Computed properties of PtPdTe2Se2 (Pc)

The starting structure is that of PdSe2 (Pbca), with half of the Se replaced by Te and half of the Pd replaced by Pt in one ordered arrangement.

The geometry is from r2SCAN (our DFT code, 500 eV cutoff) under symmetry constraints. Values from PBEsol (our DFT code) and the machine-learned potential SevenNet-0 follow a separate relaxation.

Computing times, on virtual CPUs of a shared AMD EPYC server
Method | k-points | One run
r2SCAN (our DFT code) | 4×4×4 | 2 min on 1 CPU
r2SCAN (VASP) | 4×4×4 | not given
PBEsol (our DFT code) | 4×4×4 | 76 s on 1 CPU
LAK (VASP) | 4×4×4 | not given
HSE06 (our DFT code) | 3×3×3 | 2.7 min on 2 CPUs
HISS+SOC (our DFT code) | 3×3×3 | 11 min on 8 CPUs
SevenNet-0 | n/a | under 1 s on 1 CPU
One run is the wall time to compute the 12-atom cell from scratch, at fixed geometry with those k-points, plus any analysis of its bands, orbitals and charges, which differs between methods. Semilocal runs correct the energies, forces and stresses of HSE06 (our DFT code) and HISS+SOC (our DFT code) for a coarse k-mesh, and a single run's time leaves them out.

Property | r2SCAN | PBEsol | SevenNet-0
Formation energy (eV/atom) | −0.263 | −0.290 | −0.344
Volume per atom (Å³) | 22.27 | 21.49 | 22.58
Bulk modulus (GPa) | n/a | 104 | 78
Shear modulus (GPa) | n/a | 27 | 8
Debye temperature from elasticity (K) | n/a | 209 | 112
Highest TO phonon at Γ (cm⁻¹) | n/a | 187 | 139

It has no band gap in r2SCAN. It has none in HSE06 or HISS+SOC either.

At 0 K, PBEsol finds no imaginary vibration at the zone centre.

data_PtPdTe2Se2
_symmetry_space_group_name_H-M 'Pc'
_symmetry_Int_Tables_number 7
_cell_length_a 6.497
_cell_length_b 6.417
_cell_length_c 6.409
_cell_angle_alpha 90
_cell_angle_beta 90.52
_cell_angle_gamma 90
loop_
_atom_site_label
_atom_site_fract_x
_atom_site_fract_y
_atom_site_fract_z
Se1 0.1214 0.3809 0.1275
Se2 0.6242 0.3698 0.3821
Pd1 0.4996 0.2602 0.0069
Te1 0.874 0.1211 0.8694
Te2 0.3785 0.1341 0.6216
Pt1 0.0022 0.2606 0.4925